Relaxed structures: CdIn2SiO6

In CdIn2SiO6, every In atom was replaced by Al, Sc or Ga. Each began in the structure of CdIn2SiO6, and the atoms and the lattice relaxed within its symmetry.

CdAl2SiO6 (R3), relaxed in PBEsol (VASP) (doubtful: the result may have an error that comes from the set-up or the analysis):
{"group": "R3", "cell": {"a": 4.989, "c": 26.357}, "sites": [["Al", "3a", 0, 0, 0.3513], ["Al", "3a", 0, 0, 0.5057], ["Al", "3a", 0, 0, 0.66], ["Al", "3a", 0, 0, 0.85], ["Cd", "3a", 0, 0, 0.1017], ["Cd", "3a", 0, 0, 0.9573], ["O", "9b", 0.0257, 0.353, 0.8804], ["O", "9b", 0.0352, 0.6043, 0.9633], ["O", "9b", 0.0573, 0.375, 0.38], ["O", "9b", 0.0871, 0.7277, 0.4668], ["Si", "3a", 0, 0, 0.2465], ["Si", "3a", 0, 0, 0.7561]]}

CdSc2SiO6 (R3), relaxed in PBEsol (VASP) (doubtful: the result may have an error that comes from the set-up or the analysis):
{"group": "R3", "cell": {"a": 5.327, "c": 26.151}, "sites": [["Cd", "3a", 0, 0, 0.1206], ["Cd", "3a", 0, 0, 0.9943], ["O", "9b", 0.0063, 0.738, 0.2919], ["O", "9b", 0.0115, 0.2772, 0.7109], ["O", "9b", 0.0211, 0.2959, 0.2111], ["O", "9b", 0.0932, 0.7188, 0.4606], ["Sc", "3a", 0, 0, 0.3568], ["Sc", "3a", 0, 0, 0.5025], ["Sc", "3a", 0, 0, 0.6443], ["Sc", "3a", 0, 0, 0.8587], ["Si", "3a", 0, 0, 0.2471], ["Si", "3a", 0, 0, 0.7521]]}

CdGa2SiO6 (R3), relaxed in PBEsol (VASP) (doubtful: the result may have an error that comes from the set-up or the analysis):
{"group": "R3", "cell": {"a": 5.133, "c": 26.149}, "sites": [["Cd", "3a", 0, 0, 0.1159], ["Cd", "3a", 0, 0, 0.9896], ["Ga", "3a", 0, 0, 0.3548], ["Ga", "3a", 0, 0, 0.5043], ["Ga", "3a", 0, 0, 0.6472], ["Ga", "3a", 0, 0, 0.8549], ["O", "9b", 0.0072, 0.3027, 0.2111], ["O", "9b", 0.0304, 0.7457, 0.2926], ["O", "9b", 0.0511, 0.3841, 0.3782], ["O", "9b", 0.0914, 0.727, 0.4627], ["Si", "3a", 0, 0, 0.2459], ["Si", "3a", 0, 0, 0.7536]]}

CdSc2SiO6 (R3), held on the lattice of CdIn2SiO6, relaxed in r2SCAN (VASP) (doubtful: the result may have an error that comes from the set-up or the analysis):
{"group": "R3", "cell": {"a": 5.412, "c": 26.474}, "sites": [["Cd", "3a", 0, 0, 0.0043], ["Cd", "3a", 0, 0, 0.8761], ["O", "9b", 0.0439, 0.6154, 0.8729], ["O", "9b", 0.0613, 0.3751, 0.4559], ["O", "9b", 0.0691, 0.394, 0.9559], ["O", "9b", 0.072, 0.6726, 0.3749], ["Sc", "3a", 0, 0, 0.1419], ["Sc", "3a", 0, 0, 0.3553], ["Sc", "3a", 0, 0, 0.498], ["Sc", "3a", 0, 0, 0.6442], ["Si", "3a", 0, 0, 0.2482], ["Si", "3a", 0, 0, 0.7529]]}

CdSc2SiO6 (R3), held on the lattice of CdIn2SiO6, relaxed in PBEsol (VASP) (doubtful: the result may have an error that comes from the set-up or the analysis):
{"group": "R3", "cell": {"a": 5.411, "c": 26.455}, "sites": [["Cd", "3a", 0, 0, 0.0036], ["Cd", "3a", 0, 0, 0.8738], ["O", "9b", 0.0439, 0.6163, 0.8727], ["O", "9b", 0.06, 0.3741, 0.4564], ["O", "9b", 0.0671, 0.3961, 0.9564], ["O", "9b", 0.0718, 0.6736, 0.375], ["Sc", "3a", 0, 0, 0.1419], ["Sc", "3a", 0, 0, 0.3551], ["Sc", "3a", 0, 0, 0.4982], ["Sc", "3a", 0, 0, 0.6448], ["Si", "3a", 0, 0, 0.2483], ["Si", "3a", 0, 0, 0.753]]}
